Relaxed structures: WIr3

One point defect at a time was put into WIr3: W vacancy; Ir vacancy; N interstitial. The perfect cell has 24 atoms. Its lattice was held, and the atoms relaxed.

A neutral W vacancy in WIr3 (P63/mmc), 24-atom cell, relaxed in r2SCAN (VASP):
{"group": "R32", "cell": {"a": 9.56, "c": 13.214}, "sites": [["Ir", "9d", 0, 0.4987, 0], ["Ir", "9e", 0, 0.1677, 0.5], ["Ir", "18f", 0.0005, 0.1668, 0.1675], ["Ir", "18f", 0.001, 0.4996, 0.6666], ["W", "6c", 0, 0, 0.3304], ["W", "9e", 0, 0.6647, 0.5]]}

A neutral W vacancy in WIr3 (P63/mmc), 24-atom cell, relaxed in PBEsol (VASP):
{"group": "R32", "cell": {"a": 9.517, "c": 13.155}, "sites": [["Ir", "9d", 0, 0.4986, 0], ["Ir", "9e", 0, 0.1679, 0.5], ["Ir", "18f", 0.0004, 0.1667, 0.1673], ["Ir", "18f", 0.0011, 0.4996, 0.6666], ["W", "6c", 0, 0, 0.3307], ["W", "9e", 0, 0.665, 0.5]]}

A neutral Ir vacancy in WIr3 (P63/mmc), 24-atom cell, relaxed in r2SCAN (VASP):
23
Lattice="2.7599 -4.7802 -4.4045 -5.5197 0 -4.4045 2.7599 4.7802 -4.4045" pbc="T T T"
Ir -1.365 -0.819 -9.906
Ir 1.391 -0.782 -9.938
Ir 0.025 1.59 -9.927
W 0.054 3.213 -7.754
Ir -1.388 -3.988 -7.708
W -2.711 -1.56 -7.662
Ir -0.028 -1.6 -7.701
W 2.757 -1.595 -7.708
Ir -1.399 0.756 -7.697
Ir 1.353 0.787 -7.688
Ir 4.13 0.796 -7.705
Ir -2.765 3.178 -7.711
Ir 2.778 -3.184 -5.478
W -0.034 -3.126 -5.508
Ir -4.13 -0.774 -5.489
Ir 1.379 -0.794 -5.498
W -2.724 1.533 -5.503
Ir 0.002 1.591 -5.514
W 2.771 1.6 -5.506
Ir 1.368 4.008 -5.51
Ir -0.044 -1.59 -3.314
Ir -1.399 0.775 -3.311
Ir 1.358 0.778 -3.323

A neutral Ir vacancy in WIr3 (P63/mmc), 24-atom cell, relaxed in PBEsol (VASP):
23
Lattice="2.7472 -4.7583 -4.3851 -5.4944 0 -4.3851 2.7472 4.7583 -4.3851" pbc="T T T"
Ir -1.36 -0.813 -9.861
Ir 1.384 -0.78 -9.894
Ir 0.02 1.581 -9.882
Ir -1.38 -3.969 -7.674
Ir -0.025 -1.589 -7.669
W 2.743 -1.589 -7.674
Ir -1.388 0.755 -7.665
Ir 1.349 0.785 -7.657
Ir 4.113 0.792 -7.673
Ir -2.752 3.166 -7.675
W 0.05 3.196 -7.718
W -2.702 -1.555 -7.63
Ir 2.764 -3.17 -5.454
W -0.032 -3.114 -5.484
Ir -4.116 -0.773 -5.466
Ir 1.37 -0.789 -5.473
W -2.713 1.53 -5.479
Ir 0.002 1.581 -5.49
W 2.758 1.593 -5.481
Ir 1.363 3.987 -5.487
Ir -0.04 -1.579 -3.298
Ir -1.389 0.773 -3.294
Ir 1.354 0.776 -3.306

A neutral N interstitial in WIr3 (P63/mmc), 24-atom cell, relaxed in r2SCAN (VASP):
{"group": "P-1", "cell": {"a": 7.062, "b": 7.062, "c": 7.062, "alpha": 85.21, "beta": 85.21, "gamma": 85.21}, "sites": [["Ir", "2i", 0.0831, 0.915, 0.2507], ["Ir", "2i", 0.0863, 0.2484, 0.4155], ["Ir", "2i", 0.0927, 0.7682, 0.9088], ["Ir", "2i", 0.2486, 0.5847, 0.4156], ["Ir", "2i", 0.249, 0.0876, 0.917], ["Ir", "2i", 0.2709, 0.412, 0.0862], ["Ir", "2i", 0.4174, 0.0824, 0.25], ["Ir", "2i", 0.4176, 0.5862, 0.7428], ["Ir", "2i", 0.4177, 0.2488, 0.5838], ["N", "1c", 0, 0.5, 0], ["W", "2i", 0.0918, 0.4163, 0.7385], ["W", "2i", 0.2479, 0.9171, 0.5839], ["W", "2i", 0.4196, 0.752, 0.0821]]}

A neutral N interstitial in WIr3 (P63/mmc), 24-atom cell, relaxed in PBEsol (VASP):
{"group": "P-1", "cell": {"a": 7.03, "b": 7.03, "c": 7.03, "alpha": 85.2, "beta": 85.2, "gamma": 85.2}, "sites": [["Ir", "2i", 0.083, 0.7508, 0.913], ["Ir", "2i", 0.0864, 0.2696, 0.4119], ["Ir", "2i", 0.0906, 0.9082, 0.2326], ["Ir", "2i", 0.25, 0.4172, 0.0826], ["Ir", "2i", 0.2507, 0.083, 0.9154], ["Ir", "2i", 0.2567, 0.5821, 0.414], ["Ir", "2i", 0.4153, 0.086, 0.2484], ["Ir", "2i", 0.4157, 0.249, 0.5844], ["Ir", "2i", 0.4164, 0.5824, 0.7509], ["N", "1b", 0, 0, 0.5], ["W", "2i", 0.0824, 0.4193, 0.7519], ["W", "2i", 0.2614, 0.9086, 0.584], ["W", "2i", 0.4162, 0.7518, 0.0828]]}
